Monoclinic PdWS2Se2 from first principles

PdWS2Se2 was modelled from SnMoS2Se2 (C2/m; itself made from SnS2 by substitution) by replacing Mo by W, then replacing Sn by Pd.

Method
Our DFT code relaxed the cell in r2SCAN+rVV10, with our DFT code's soft PAW datasets, plane waves to 500 eV, Gaussian smearing of 0.1 eV. That geometry also served for the hybrid HSE06 (our DFT code) and HLE17 (VASP). A copy was also relaxed with rVV10 (our DFT code).

Computing times, on virtual CPUs of a shared AMD EPYC server
Method | k-points | One run
r2SCAN+rVV10 (our DFT code) | 10×7×10 | 1.8 min on 1 CPU
r2SCAN+rVV10 (VASP) | 10×7×10 | not given
rVV10 (our DFT code) | 10×7×10 | 82 s on 1 CPU
r2SCAN (our DFT code) | 10×7×10 | 68 s on 1 CPU
HLE17 (VASP) | 10×7×10 | not given
HSE06 (our DFT code) | 8×6×8 | 68 s on 6 CPUs
PBEsol+DMFT (w2dynamics) | 10×6×10 | not given
One run is the wall time to compute the 6-atom cell from scratch, at fixed geometry with those k-points, plus any analysis of its bands, orbitals and charges, which differs between methods. DMFT's k-points and times are for primitive cells, which can have fewer atoms, and one run covers its bands and all the iterations of its loop.

A machine-learned potential finds that this structure, once disturbed, distorts and gains at least 70 meV per atom. The formation energy's elemental references include the S8 molecule. HSE06 tends to make a metal's bands too wide and its moments too large, so a GGA is often nearer to measurement. HLE17 is the meta-GGA TPSS with its exchange raised by a quarter and its correlation halved, for band gaps. The density of states is a broadened average over interpolated bands, and can be 20% or more from the value at the Fermi level itself.

Properties
Property | Method and value
Formation energy (eV/atom) | r2SCAN+rVV10 gives −0.366, rVV10 gives −0.313
Volume per atom (Å³) | r2SCAN+rVV10 gives 19.92, rVV10 gives 20.75
Density of states at E_F (states/eV per atom) | r2SCAN+rVV10 gives 0.52, HSE06 gives 0.40, rVV10 gives 0.60, HLE17 gives 0.59
Highest phonon at Γ (cm⁻¹) | rVV10 gives 331

It has no band gap in r2SCAN+rVV10. It has none in HSE06 either. Dynamical mean-field theory (PBEsol+DMFT in w2dynamics; U = 5.1 eV and J = 0.7 eV on Pd d; a static U of 3 eV on S p and 3 eV on Se p) describes the paramagnet at 600 K. Such results depend on U and J, and some true Mott insulators stay metals. The paramagnet is a Fermi liquid. It has a mass enhancement of 1.0 and no large unscreened d moment.

Stability
At 0 K, rVV10 finds it unstable, with imaginary vibration at the zone centre (down to 57i cm⁻¹).

Structure
The crystal is monoclinic (C2/m). Its primitive cell in fractional coordinates:
a, b, c = 3.393, 6.3, 6.695 Å; α, β, γ = 60.77°, 104.68°, 90°
S 0.6166 0.0552 0.2333
S 0.3834 0.9448 0.7667
Se 0.1369 0.5413 0.2737
Se 0.8631 0.4587 0.7263
W 0 0 0
Pd 0.5 0.5 0